Relaxed structures: SnHf2MoS8

One point defect at a time was put into SnHf2MoS8: S vacancy (next to 2 Hf and 1 Sn); Hf vacancy; Li interstitial. The perfect cell has 24 atoms. Its lattice was held, and the atoms relaxed.

SnHf2MoS8 (C2/m), relaxed in r2SCAN:
{"group": "C2/m", "cell": {"a": 12.122, "b": 7.268, "c": 7.366, "beta": 123.02}, "sites": [["Hf", "4f", 0.25, 0.25, 0.5], ["Mo", "2c", 0, 0, 0.5], ["S", "4i", 0.2391, 0.5, 0.7287], ["S", "4i", 0.2405, 0, 0.7333], ["S", "8j", 0.0007, 0.2335, 0.7365], ["Sn", "2a", 0, 0, 0]]}

SnHf2MoS8 (C2/m), relaxed in PBEsol:
{"group": "C2/m", "cell": {"a": 11.852, "b": 7.138, "c": 7.321, "beta": 122.54}, "sites": [["Hf", "4f", 0.25, 0.25, 0.5], ["Mo", "2c", 0, 0, 0.5], ["S", "4i", 0.2354, 0.5, 0.7289], ["S", "4i", 0.2428, 0, 0.7375], ["S", "8j", 0.0031, 0.2378, 0.7361], ["Sn", "2a", 0, 0, 0]]}

A neutral S vacancy (next to 2 Hf and 1 Sn) in SnHf2MoS8 (C2/m), 24-atom cell, relaxed in r2SCAN:
23
Lattice="0 -7.2682 0 -2.0323 3.6341 -6.1816 12.1225 0 0.0292" pbc="T T T"
Sn -1.745 -3.634 -6.14
S 6.07 -3.634 -4.64
S 2.916 -1.69 -4.639
S 6.071 0 -4.59
S 2.916 1.69 -4.639
S 9.13 -1.952 -4.435
S -0.112 0 -4.371
S 9.13 1.952 -4.435
Mo 7.938 -3.634 -3.202
Hf 5.038 -1.808 -3.163
Hf 5.038 1.808 -3.163
Mo 2.147 0 -3.148
Hf 10.983 -5.598 -2.766
Hf 10.983 -1.67 -2.766
S 3.976 -3.634 -1.777
S 1.106 -5.491 -1.734
S 7.094 -5.338 -1.676
S 7.094 -1.931 -1.676
S 1.106 -1.777 -1.734
S 4.008 0 -1.677
S 10.082 -3.634 -1.595
S 10.077 0 -1.26
Sn 6.013 -3.634 -0.089

A neutral S vacancy (next to 2 Hf and 1 Sn) in SnHf2MoS8 (C2/m), 24-atom cell, relaxed in PBEsol:
23
Lattice="0 -7.1382 0 -1.9801 3.5691 -6.1743 11.8518 0 0.0156" pbc="T T T"
Sn -1.722 -3.569 -6.137
S 5.951 -3.569 -4.678
S 2.823 -1.692 -4.633
S 5.991 0 -4.609
S 2.823 1.692 -4.633
S 8.922 -1.9 -4.455
S 8.922 1.9 -4.455
S -0.098 0 -4.376
Mo 7.765 -3.569 -3.176
Hf 4.933 -1.777 -3.184
Hf 4.933 1.777 -3.184
Mo 2.102 0 -3.137
Hf 10.748 -5.488 -2.779
Hf 10.748 -1.65 -2.779
S 3.846 -3.569 -1.798
S 1.124 -5.373 -1.713
S 6.959 -5.269 -1.678
S 6.959 -1.869 -1.678
S 1.124 -1.765 -1.713
S 3.951 0 -1.66
S 9.83 -3.569 -1.569
S 9.803 0 -1.284
Sn 5.863 -3.569 -0.091

A neutral Hf vacancy in SnHf2MoS8 (C2/m), 24-atom cell, relaxed in r2SCAN:
23
Lattice="0 -7.2682 0 -2.0323 3.6341 -6.1816 12.1225 0 0.0292" pbc="T T T"
S -0.085 -3.513 -4.807
S 3 -1.675 -4.62
S 2.943 1.74 -4.566
S 6.113 -3.652 -4.46
S 0.003 0.033 -4.486
S 6.082 0.013 -4.537
S 8.978 1.878 -4.445
S 8.933 -1.912 -4.342
Hf -1.016 -1.817 -3.091
Hf 5.045 -1.817 -3.076
Mo 1.768 0.229 -3.12
Hf 5.045 1.817 -3.076
Mo 8.322 -3.863 -3.033
S 1.157 -1.722 -1.81
S 1.112 -5.513 -1.707
S 10.088 -3.667 -1.666
S 3.977 0.018 -1.693
S 7.147 -5.374 -1.586
S 4.008 -3.647 -1.615
S 7.09 -1.959 -1.533
S 10.175 -0.121 -1.346
Sn 6.061 -3.634 0.015
Sn 0 0 0

A neutral Hf vacancy in SnHf2MoS8 (C2/m), 24-atom cell, relaxed in PBEsol:
23
Lattice="0 -7.1382 0 -1.9801 3.5691 -6.1743 11.8518 0 0.0156" pbc="T T T"
S 0.024 -3.359 -4.857
S 2.876 -1.638 -4.578
S 2.856 1.729 -4.565
S 5.959 -3.588 -4.506
S 5.996 0.006 -4.532
S 8.719 1.802 -4.534
S 8.715 -1.838 -4.362
S -0.074 0.144 -4.388
Mo 8.119 -3.788 -3.097
Hf -0.99 -1.785 -3.087
Hf 4.936 -1.785 -3.079
Mo 1.752 0.218 -3.061
Hf 4.936 1.785 -3.079
S 9.946 -3.713 -1.77
S 1.157 -1.731 -1.797
S 3.912 0.019 -1.652
S 1.153 -5.371 -1.625
S 7.016 -5.298 -1.593
S 3.876 -3.575 -1.626
S 6.996 -1.931 -1.58
S 9.848 -0.21 -1.302
Sn 5.926 -3.569 0.008
Sn 0 0 0

A neutral Li interstitial in SnHf2MoS8 (C2/m), 24-atom cell, relaxed in r2SCAN:
25
Lattice="0 -7.2682 0 -2.0323 3.6341 -6.1816 12.1225 0 0.0292" pbc="T T T"
Sn 10.076 3.592 -6.11
S 2.816 1.614 -4.567
S 5.973 -3.697 -4.547
S 8.926 -2.014 -4.506
S 2.818 -1.784 -4.546
S -0.106 -0.078 -4.51
S 5.963 -0.048 -4.541
S 8.933 1.865 -4.537
S -0.044 -3.73 -4.439
Mo 7.954 -3.707 -3.069
Hf 4.918 -1.868 -3.115
Mo 1.893 -0.073 -3.084
Hf 4.892 1.753 -3.098
Hf 11.017 -1.898 -3.04
Hf 10.991 1.723 -3.024
S 3.83 -3.683 -1.728
S 3.893 -0.068 -1.658
S 0.968 -5.63 -1.622
S 6.983 -5.4 -1.632
S 9.936 -3.716 -1.591
S 6.976 -2.01 -1.601
S 0.971 -1.76 -1.6
S 9.946 -0.097 -1.597
Sn 5.833 -3.737 -0.028
Li 8.971 -1.89 0.022

A neutral Li interstitial in SnHf2MoS8 (C2/m), 24-atom cell, relaxed in PBEsol:
25
Lattice="0 -7.1382 0 -1.9801 3.5691 -6.1743 11.8518 0 0.0156" pbc="T T T"
Sn 9.874 -3.594 -6.111
S 5.842 -3.626 -4.58
S 5.871 -0.062 -4.558
S 2.728 1.608 -4.572
S 8.703 -1.942 -4.504
S 2.721 -1.788 -4.54
S -0.111 -0.078 -4.524
S 8.723 1.812 -4.541
S 0.013 -3.653 -4.419
Mo 7.78 -3.64 -3.076
Hf 4.81 -1.84 -3.122
Mo 1.854 -0.071 -3.083
Hf 4.795 1.718 -3.118
Hf 10.765 -1.861 -3.033
Hf 10.751 1.697 -3.029
S 3.696 -3.628 -1.748
S 0.988 -5.493 -1.627
S 6.857 -5.339 -1.647
S 9.718 -3.655 -1.571
S 6.838 -1.954 -1.61
S 0.981 -1.751 -1.595
S 3.82 -0.065 -1.643
S 9.689 -0.08 -1.593
Sn 5.687 -3.687 -0.04
Li 8.77 -1.856 0.012
